Relaxed structures: CoSi2

Films of CoSi2 with (110) faces were cut to different thicknesses. Each has the bulk's composition, and bare surfaces. The in-plane lattice was held at the bulk's, and all atoms relaxed.

The (110) surface of CoSi2 (Fm-3m), 5.7 Å film, relaxed in PBE (Quantum ESPRESSO):
9
Lattice="3.7887 0 0 0 5.358 0 0 0 16.7886" pbc="T T F"
Co 1.894 2.679 6.494
Si 0 1.346 6.552
Si 0 4.012 6.552
Co 0 0 8.394
Si 1.894 1.358 8.394
Si 1.894 4 8.394
Si 0 1.346 10.237
Si 0 4.012 10.237
Co 1.894 2.679 10.295

The (110) surface of CoSi2 (Fm-3m), 7.6 Å film, relaxed in PBE (Quantum ESPRESSO):
12
Lattice="3.7887 0 0 0 5.358 0 0 0 18.6829" pbc="T T F"
Si 0 1.323 6.542
Co 1.894 2.679 6.46
Si 0 4.034 6.542
Si 1.894 1.353 8.349
Si 1.894 4.005 8.349
Co 0 0 8.435
Co 1.894 2.679 10.248
Si 0 1.326 10.334
Si 0 4.032 10.334
Si 1.894 1.355 12.141
Si 1.894 4.002 12.141
Co 0 0 12.223

The (110) surface of CoSi2 (Fm-3m), 9.5 Å film, relaxed in PBE (Quantum ESPRESSO):
15
Lattice="3.7887 0 0 0 5.358 0 0 0 20.5772" pbc="T T F"
Co 1.894 2.679 6.493
Si 0 1.342 6.555
Si 0 4.016 6.555
Co 0 0 8.431
Si 1.894 1.349 8.377
Si 1.894 4.009 8.377
Si 0 1.368 10.289
Co 1.894 2.679 10.289
Si 0 3.99 10.289
Co 0 0 12.146
Si 1.894 1.349 12.2
Si 1.894 4.009 12.2
Si 0 1.342 14.023
Si 0 4.016 14.023
Co 1.894 2.679 14.084

The (110) surface of CoSi2 (Fm-3m), 11.4 Å film, relaxed in PBE (Quantum ESPRESSO):
18
Lattice="3.7887 0 0 0 5.358 0 0 0 22.4714" pbc="T T F"
Si 0 1.33 6.55
Co 1.894 2.679 6.467
Si 0 4.028 6.55
Co 0 0 8.423
Si 1.894 1.348 8.361
Si 1.894 4.01 8.361
Si 0 1.345 10.304
Co 1.894 2.679 10.273
Si 0 4.013 10.304
Co 0 0 12.198
Si 1.894 1.334 12.167
Si 1.894 4.024 12.167
Co 1.894 2.679 14.048
Si 0 1.331 14.11
Si 0 4.027 14.11
Si 1.894 1.349 15.922
Si 1.894 4.009 15.922
Co 0 0 16.004
